Relaxed structures: Pt2Te3

The amount of Ga in Pt2Te3 was varied, by putting it in place of one Pt atom (next to 6 Te) in cells of 40 and 10 atoms. In each cell the atoms and the lattice relaxed.

Pt2Te3 (R-3m), relaxed in HSE06:
{"group": "R-3m", "cell": {"a": 4.019, "c": 51.756}, "sites": [["Pt", "6c", 0, 0, 0.052], ["Pt", "6c", 0, 0, 0.1529], ["Te", "6c", 0, 0, 0.2549], ["Te", "6c", 0, 0, 0.3595], ["Te", "6c", 0, 0, 0.4633]]}

Ga substituting for Pt (next to 6 Te) in Pt2Te3 (R-3m), 6.25% Ga, relaxed in r2SCAN:
40
Lattice="4.0179 6.9592 0 -8.0328 -0.0017 0.0022 4.0116 -2.3161 17.9132" pbc="T T T"
Te 0.001 2.385 1.327
Te -1.95 5.765 1.328
Te 1.953 5.766 1.327
Te -4.015 2.318 1.407
Pt -4.015 -0.003 2.761
Ga 0.001 0 2.8
Pt -2.005 3.479 2.761
Pt 2.009 3.48 2.76
Te 0.002 4.638 4.143
Te -5.957 1.196 4.216
Te -2.073 1.197 4.216
Te -4.015 4.561 4.216
Te -0.002 2.322 7.027
Te -2.009 5.799 7.027
Te 2.006 5.8 7.027
Te -4.018 2.32 7.054
Pt -4.019 -0.005 8.249
Pt -0.003 0.002 8.236
Pt -2.006 3.483 8.249
Pt 2.001 3.484 8.249
Pt -2.011 1.161 9.716
Pt 2.005 1.162 9.716
Pt -0.002 4.64 9.73
Pt 4.014 4.642 9.716
Te -2.007 -1.155 10.932
Te 2 -1.155 10.93
Te -0.003 2.316 10.932
Te 4.013 2.323 10.923
Te -0.004 0.003 13.71
Te 4.012 0.006 13.737
Te 2.007 3.481 13.738
Te 6.019 3.482 13.737
Pt -2.008 1.159 15.114
Pt 2 1.16 15.113
Pt -0.003 4.641 15.127
Pt 4.013 4.647 15.113
Te -2.009 -1.155 16.486
Te 1.999 -1.154 16.484
Te -0.004 2.317 16.486
Te 4.013 2.323 16.485

Ga substituting for Pt (next to 6 Te) in Pt2Te3 (R-3m), 6.25% Ga, relaxed in PBEsol:
40
Lattice="4.01 6.9455 0 -8.0187 -0.0008 0.0007 4.0076 -2.3138 16.9446" pbc="T T T"
Te -4.009 2.315 1.242
Te 0.001 2.379 1.189
Te -1.947 5.755 1.19
Te 1.95 5.755 1.189
Pt -4.009 -0.002 2.596
Ga 0 0 2.65
Pt -2.003 3.472 2.596
Pt 2.004 3.473 2.595
Te -5.939 1.2 4.034
Te -2.079 1.201 4.034
Te -4.009 4.543 4.034
Te 0.001 4.63 3.979
Te -4.009 2.315 6.601
Te -0.001 2.317 6.563
Te -2.004 5.787 6.562
Te 2.003 5.788 6.563
Pt -4.011 -0.01 7.78
Pt -0.001 0.001 7.768
Pt -1.997 3.479 7.78
Pt 1.995 3.478 7.78
Pt -2.007 1.159 9.199
Pt 2.004 1.159 9.199
Pt 0 4.63 9.212
Pt 4.008 4.631 9.199
Te -2 -1.152 10.408
Te 1.997 -1.153 10.407
Te -0.002 2.308 10.408
Te 4.007 2.317 10.404
Te -0.001 0 12.928
Te 4.008 0.004 12.954
Te 2.007 3.471 12.955
Te 6.011 3.472 12.954
Pt -1.999 1.154 14.317
Pt 1.997 1.154 14.317
Pt -0.001 4.631 14.328
Pt 4.009 4.639 14.317
Te -2.002 -1.155 15.671
Te 1.999 -1.154 15.67
Te -0.001 2.312 15.671
Te 4.008 2.316 15.664

Ga substituting for Pt (next to 6 Te) in Pt2Te3 (R-3m), 6.25% Ga, relaxed in HSE06:
40
Lattice="4.0107 6.9467 0 -8.0202 -0.0007 0.0012 4.0075 -2.3138 17.5352" pbc="T T T"
Te 0.001 2.385 1.291
Te -1.943 5.753 1.292
Te 1.946 5.753 1.291
Te -4.009 2.315 1.374
Pt -4.009 -0.002 2.707
Ga 0.001 0 2.746
Pt -2.003 3.473 2.707
Pt 2.006 3.473 2.707
Te -5.942 1.198 4.145
Te -2.076 1.199 4.145
Te -4.008 4.547 4.145
Te 0.002 4.63 4.069
Te -4.012 2.316 6.904
Te -0.002 2.317 6.874
Te -2.005 5.789 6.874
Te 2.003 5.789 6.874
Pt -4.012 -0.006 8.078
Pt -0.002 0.001 8.065
Pt -2.001 3.477 8.078
Pt 1.998 3.478 8.077
Pt -2.007 1.159 9.514
Pt 2.002 1.159 9.513
Pt -0.001 4.632 9.529
Pt 4.008 4.634 9.513
Te -2.001 -1.153 10.711
Te 1.997 -1.153 10.71
Te -0.002 2.309 10.711
Te 4.008 2.317 10.696
Te -0.002 0.001 13.403
Te 4.008 0.004 13.431
Te 2.005 3.474 13.431
Te 6.011 3.474 13.431
Pt -2.002 1.156 14.786
Pt 1.998 1.157 14.785
Pt -0.002 4.632 14.798
Pt 4.008 4.638 14.785
Te -2.003 -1.154 16.136
Te 1.998 -1.154 16.135
Te -0.002 2.312 16.136
Te 4.008 2.317 16.132

Ga substituting for Pt (next to 6 Te) in Pt2Te3 (R-3m), 25% Ga, relaxed in r2SCAN:
10
Lattice="2.0021 3.4677 0 4.0041 0 0 -2.0021 -1.1559 -18.2919" pbc="T T T"
Te 2.002 1.156 -17.205
Ga 4.004 2.312 -15.509
Te 0 0 -13.973
Te 2.002 1.156 -11.028
Pt 4.004 2.312 -9.809
Pt 0 0 -8.321
Te 2.002 1.156 -7.105
Te 4.004 2.312 -4.223
Pt 0 0 -2.843
Te 2.002 1.156 -1.445

Ga substituting for Pt (next to 6 Te) in Pt2Te3 (R-3m), 25% Ga, relaxed in PBEsol:
10
Lattice="2.0016 3.4669 0 4.0032 0 0 -2.0016 -1.1556 -17.2622" pbc="T T T"
Te 2.002 1.156 -16.214
Ga 4.003 2.311 -14.592
Te 0 0 -13.033
Te 2.002 1.156 -10.523
Pt 4.003 2.311 -9.302
Pt 0 0 -7.872
Te 2.002 1.156 -6.663
Te 4.003 2.311 -4.07
Pt 0 0 -2.708
Te 2.002 1.156 -1.333

Ga substituting for Pt (next to 6 Te) in Pt2Te3 (R-3m), 25% Ga, relaxed in HSE06:
10
Lattice="2.009 3.4797 0 4.018 0 0 -2.009 -1.1599 -17.5976" pbc="T T T"
Te 2.009 1.16 -16.472
Ga 4.018 2.32 -14.871
Te 0 0 -13.309
Te 2.009 1.16 -10.707
Pt 4.018 2.32 -9.504
Pt 0 0 -8.071
Te 2.009 1.16 -6.888
Te 4.018 2.32 -4.073
Pt 0 0 -2.727
Te 2.009 1.16 -1.368
